Relaxed structures: Ti3W3Al2

In Ti3W3Al2, every W atom was replaced by Mo or Ta. Each began in the structure of Ti3W3Al2, and the atoms and the lattice relaxed within its symmetry.

Ti3W3Al2 (R32), relaxed in PBE (SIESTA):
{"group": "R32", "cell": {"a": 7.174, "c": 8.644}, "sites": [["Al", "6c", 0, 0, 0.2488], ["Ti", "9e", 0, 0.7356, 0.5], ["W", "9d", 0, 0.2509, 0]]}

Ti3Ta3Al2 (R32), relaxed in r2SCAN (our DFT code):
{"group": "R32", "cell": {"a": 7.254, "c": 8.923}, "sites": [["Al", "6c", 0, 0, 0.2507], ["Ta", "9d", 0, 0.2443, 0], ["Ti", "9e", 0, 0.7431, 0.5]]}

Ti3Ta3Al2 (R32), relaxed in PBE (SIESTA):
{"group": "R32", "cell": {"a": 7.29, "c": 8.962}, "sites": [["Al", "6c", 0, 0, 0.2505], ["Ta", "9d", 0, 0.2446, 0], ["Ti", "9e", 0, 0.7447, 0.5]]}

Ti3Ta3Al2 (R32), held on the lattice of Ti3W3Al2, relaxed in PBEsol (our DFT code):
{"group": "R32", "cell": {"a": 7.086, "c": 8.538}, "sites": [["Al", "6c", 0, 0, 0.2521], ["Ta", "9d", 0, 0.2482, 0], ["Ti", "9e", 0, 0.7449, 0.5]]}

Ti3Ta3Al2 (R32), held on the lattice of Ti3W3Al2, relaxed in r2SCAN (our DFT code):
{"group": "R32", "cell": {"a": 7.131, "c": 8.587}, "sites": [["Al", "6c", 0, 0, 0.2513], ["Ta", "9d", 0, 0.2483, 0], ["Ti", "9e", 0, 0.7443, 0.5]]}
